Relaxed structures: NbPt6Ga

In NbPt6Ga, every Nb atom was replaced by Ta or W. Each began in the structure of NbPt6Ga, and the atoms and the lattice relaxed within its symmetry.

NbPt6Ga (P4/mmm), relaxed in LDA (GPAW):
{"group": "P4/mmm", "cell": {"a": 3.898, "c": 7.772}, "sites": [["Ga", "1b", 0, 0, 0.5], ["Nb", "1a", 0, 0, 0], ["Pt", "1c", 0.5, 0.5, 0], ["Pt", "1d", 0.5, 0.5, 0.5], ["Pt", "4i", 0, 0.5, 0.2468]]}

NbPt6Ga (P4/mmm), relaxed in mBEEF (VASP):
{"group": "P4/mmm", "cell": {"a": 3.901, "c": 7.782}, "sites": [["Ga", "1b", 0, 0, 0.5], ["Nb", "1a", 0, 0, 0], ["Pt", "1c", 0.5, 0.5, 0], ["Pt", "1d", 0.5, 0.5, 0.5], ["Pt", "4i", 0, 0.5, 0.2474]]}

NbPt6Ga (P4/mmm), relaxed in MS2 (VASP):
{"group": "P4/mmm", "cell": {"a": 3.922, "c": 7.8}, "sites": [["Ga", "1b", 0, 0, 0.5], ["Nb", "1a", 0, 0, 0], ["Pt", "1c", 0.5, 0.5, 0], ["Pt", "1d", 0.5, 0.5, 0.5], ["Pt", "4i", 0, 0.5, 0.2476]]}

NbPt6Ga (P4/mmm), relaxed in HSE06 (VASP):
{"group": "P4/mmm", "cell": {"a": 3.946, "c": 7.82}, "sites": [["Ga", "1b", 0, 0, 0.5], ["Nb", "1a", 0, 0, 0], ["Pt", "1c", 0.5, 0.5, 0], ["Pt", "1d", 0.5, 0.5, 0.5], ["Pt", "4i", 0, 0.5, 0.2456]]}

NbPt6Ga (P4/mmm), relaxed in WC (SIESTA):
{"group": "P4/mmm", "cell": {"a": 3.942, "c": 7.853}, "sites": [["Ga", "1b", 0, 0, 0.5], ["Nb", "1a", 0, 0, 0], ["Pt", "1c", 0.5, 0.5, 0], ["Pt", "1d", 0.5, 0.5, 0.5], ["Pt", "4i", 0, 0.5, 0.2461]]}

TaPt6Ga (P4/mmm), relaxed in LDA (GPAW):
{"group": "P4/mmm", "cell": {"a": 3.901, "c": 7.77}, "sites": [["Ga", "1b", 0, 0, 0.5], ["Pt", "1c", 0.5, 0.5, 0], ["Pt", "1d", 0.5, 0.5, 0.5], ["Pt", "4i", 0, 0.5, 0.2462], ["Ta", "1a", 0, 0, 0]]}

TaPt6Ga (P4/mmm), relaxed in WC (SIESTA):
{"group": "P4/mmm", "cell": {"a": 3.943, "c": 7.844}, "sites": [["Ga", "1b", 0, 0, 0.5], ["Pt", "1c", 0.5, 0.5, 0], ["Pt", "1d", 0.5, 0.5, 0.5], ["Pt", "4i", 0, 0.5, 0.2453], ["Ta", "1a", 0, 0, 0]]}

WPt6Ga (P4/mmm), relaxed in PBEsol (VASP):
{"group": "P4/mmm", "cell": {"a": 3.904, "c": 7.849}, "sites": [["Ga", "1b", 0, 0, 0.5], ["Pt", "1c", 0.5, 0.5, 0], ["Pt", "1d", 0.5, 0.5, 0.5], ["Pt", "4i", 0, 0.5, 0.2443], ["W", "1a", 0, 0, 0]]}

WPt6Ga (P4/mmm), relaxed in LDA (GPAW):
{"group": "P4/mmm", "cell": {"a": 3.877, "c": 7.785}, "sites": [["Ga", "1b", 0, 0, 0.5], ["Pt", "1c", 0.5, 0.5, 0], ["Pt", "1d", 0.5, 0.5, 0.5], ["Pt", "4i", 0, 0.5, 0.2444], ["W", "1a", 0, 0, 0]]}

WPt6Ga (P4/mmm), relaxed in mBEEF (VASP):
{"group": "P4/mmm", "cell": {"a": 3.876, "c": 7.793}, "sites": [["Ga", "1b", 0, 0, 0.5], ["Pt", "1c", 0.5, 0.5, 0], ["Pt", "1d", 0.5, 0.5, 0.5], ["Pt", "4i", 0, 0.5, 0.2445], ["W", "1a", 0, 0, 0]]}

WPt6Ga (P4/mmm), relaxed in MS2 (VASP):
{"group": "P4/mmm", "cell": {"a": 3.899, "c": 7.807}, "sites": [["Ga", "1b", 0, 0, 0.5], ["Pt", "1c", 0.5, 0.5, 0], ["Pt", "1d", 0.5, 0.5, 0.5], ["Pt", "4i", 0, 0.5, 0.2451], ["W", "1a", 0, 0, 0]]}

WPt6Ga (P4/mmm), relaxed in HSE06 (VASP):
{"group": "P4/mmm", "cell": {"a": 3.908, "c": 7.901}, "sites": [["Ga", "1b", 0, 0, 0.5], ["Pt", "1c", 0.5, 0.5, 0], ["Pt", "1d", 0.5, 0.5, 0.5], ["Pt", "4i", 0, 0.5, 0.2431], ["W", "1a", 0, 0, 0]]}

WPt6Ga (P4/mmm), relaxed in WC (SIESTA):
{"group": "P4/mmm", "cell": {"a": 3.917, "c": 7.877}, "sites": [["Ga", "1b", 0, 0, 0.5], ["Pt", "1c", 0.5, 0.5, 0], ["Pt", "1d", 0.5, 0.5, 0.5], ["Pt", "4i", 0, 0.5, 0.244], ["W", "1a", 0, 0, 0]]}
